Relaxed structures: Pb2Zn3S5

In Pb2Zn3S5 at 3 GPa, every S atom was replaced by Se or Te. Each began in the structure of Pb2Zn3S5, and the atoms and the lattice relaxed at 3 GPa within its symmetry.

Pb2Zn3S5 (R3m), at 3 GPa, relaxed in r2SCAN (VASP):
{"group": "R3m", "cell": {"a": 3.828, "c": 55.285}, "sites": [["Pb", "3a", 0, 0, 0.4045], ["Pb", "3a", 0, 0, 0.5984], ["S", "3a", 0, 0, 0.0433], ["S", "3a", 0, 0, 0.2373], ["S", "3a", 0, 0, 0.4611], ["S", "3a", 0, 0, 0.6552], ["S", "3a", 0, 0, 0.8496], ["Zn", "3a", 0, 0, 0.0002], ["Zn", "3a", 0, 0, 0.1939], ["Zn", "3a", 0, 0, 0.8063]]}

Pb2Zn3S5 (R3m), at 3 GPa, relaxed in BEEF-vdW (VASP):
{"group": "R3m", "cell": {"a": 3.889, "c": 55.756}, "sites": [["Pb", "3a", 0, 0, 0.4014], ["Pb", "3a", 0, 0, 0.5956], ["S", "3a", 0, 0, 0.1503], ["S", "3a", 0, 0, 0.345], ["S", "3a", 0, 0, 0.5393], ["S", "3a", 0, 0, 0.7623], ["S", "3a", 0, 0, 0.9565], ["Zn", "3a", 0, 0, 0.1939], ["Zn", "3a", 0, 0, 0.8059], ["Zn", "3a", 0, 0, 0.9998]]}

Pb2Zn3Se5 (R3m), at 3 GPa, relaxed in r2SCAN (VASP):
{"group": "R3m", "cell": {"a": 3.995, "c": 57.718}, "sites": [["Pb", "3a", 0, 0, 0.4045], ["Pb", "3a", 0, 0, 0.5989], ["Se", "3a", 0, 0, 0.0434], ["Se", "3a", 0, 0, 0.2378], ["Se", "3a", 0, 0, 0.4602], ["Se", "3a", 0, 0, 0.6546], ["Se", "3a", 0, 0, 0.8495], ["Zn", "3a", 0, 0, 0.0003], ["Zn", "3a", 0, 0, 0.1945], ["Zn", "3a", 0, 0, 0.8062]]}

Pb2Zn3Se5 (R3m), at 3 GPa, relaxed in PBEsol (VASP):
{"group": "R3m", "cell": {"a": 3.97, "c": 57.199}, "sites": [["Pb", "3a", 0, 0, 0.4048], ["Pb", "3a", 0, 0, 0.5992], ["Se", "3a", 0, 0, 0.0434], ["Se", "3a", 0, 0, 0.2379], ["Se", "3a", 0, 0, 0.4598], ["Se", "3a", 0, 0, 0.6544], ["Se", "3a", 0, 0, 0.8494], ["Zn", "3a", 0, 0, 0.0004], ["Zn", "3a", 0, 0, 0.1946], ["Zn", "3a", 0, 0, 0.8062]]}

Pb2Zn3Se5 (R3m), at 3 GPa, relaxed in BEEF-vdW (VASP):
{"group": "R3m", "cell": {"a": 4.068, "c": 58.371}, "sites": [["Pb", "3a", 0, 0, 0.4045], ["Pb", "3a", 0, 0, 0.599], ["Se", "3a", 0, 0, 0.0437], ["Se", "3a", 0, 0, 0.2382], ["Se", "3a", 0, 0, 0.4598], ["Se", "3a", 0, 0, 0.6544], ["Se", "3a", 0, 0, 0.8495], ["Zn", "3a", 0, 0, 0.0003], ["Zn", "3a", 0, 0, 0.1946], ["Zn", "3a", 0, 0, 0.8061]]}

Pb2Zn3Te5 (R3m), at 3 GPa, relaxed in r2SCAN (VASP):
{"group": "R3m", "cell": {"a": 4.268, "c": 61.621}, "sites": [["Pb", "3a", 0, 0, 0.4007], ["Pb", "3a", 0, 0, 0.5954], ["Te", "3a", 0, 0, 0.1507], ["Te", "3a", 0, 0, 0.346], ["Te", "3a", 0, 0, 0.5407], ["Te", "3a", 0, 0, 0.7617], ["Te", "3a", 0, 0, 0.9564], ["Zn", "3a", 0, 0, 0.1939], ["Zn", "3a", 0, 0, 0.8049], ["Zn", "3a", 0, 0, 0.9996]]}

Pb2Zn3Te5 (R3m), at 3 GPa, relaxed in PBEsol (VASP):
{"group": "R3m", "cell": {"a": 4.23, "c": 60.991}, "sites": [["Pb", "3a", 0, 0, 0.4048], ["Pb", "3a", 0, 0, 0.5996], ["Te", "3a", 0, 0, 0.0435], ["Te", "3a", 0, 0, 0.2384], ["Te", "3a", 0, 0, 0.459], ["Te", "3a", 0, 0, 0.6539], ["Te", "3a", 0, 0, 0.8491], ["Zn", "3a", 0, 0, 0.0005], ["Zn", "3a", 0, 0, 0.1952], ["Zn", "3a", 0, 0, 0.806]]}

Pb2Zn3Te5 (R3m), at 3 GPa, relaxed in BEEF-vdW (VASP):
{"group": "R3m", "cell": {"a": 4.336, "c": 62.325}, "sites": [["Pb", "3a", 0, 0, 0.4046], ["Pb", "3a", 0, 0, 0.5995], ["Te", "3a", 0, 0, 0.0438], ["Te", "3a", 0, 0, 0.2387], ["Te", "3a", 0, 0, 0.459], ["Te", "3a", 0, 0, 0.6539], ["Te", "3a", 0, 0, 0.8493], ["Zn", "3a", 0, 0, 0.0004], ["Zn", "3a", 0, 0, 0.1951], ["Zn", "3a", 0, 0, 0.8059]]}
